Relaxed structures: WVS4

The amount of P in WVS4 was varied, by putting it in place of one S atom (next to 3 V) in cells of 24 and 6 atoms. In each cell the atoms and the lattice relaxed.

P substituting for S (next to 3 V) in WVS4 (P-6m2), 6.25% P, spin-polarized, relaxed in PBE+D3(BJ) (GPAW):
{"group": "P3m1", "cell": {"a": 6.307, "c": 11.751}, "sites": [["P", "1b", "1/3", "2/3", 0.3728], ["S", "1a", 0, 0, 0.1346], ["S", "1a", 0, 0, 0.8671], ["S", "1b", "1/3", "2/3", 0.6245], ["S", "3d", 0.0017, 0.5009, 0.1347], ["S", "3d", 0.3319, 0.166, 0.626], ["S", "3d", 0.3331, 0.1665, 0.373], ["S", "3d", 0.5001, 0.0003, 0.8667], ["V", "1a", 0, 0, 0.4992], ["V", "3d", 0.501, 0.002, 0.4992], ["W", "1b", "1/3", "2/3", 0.0002], ["W", "3d", 0.3335, 0.1667, 0.0009]]}

P substituting for S (next to 3 V) in WVS4 (P-6m2), 25% P, spin-polarized, relaxed in PBE+D3(BJ) (GPAW):
6
Lattice="3.1036 0 0 -1.5518 2.6878 0 0 0 11.8724" pbc="T T T"
W 0 0 0.019
S 0 1.792 1.617
P 0 0 4.322
V 0 1.792 5.969
S 0 0 7.455
S 0 1.792 10.299
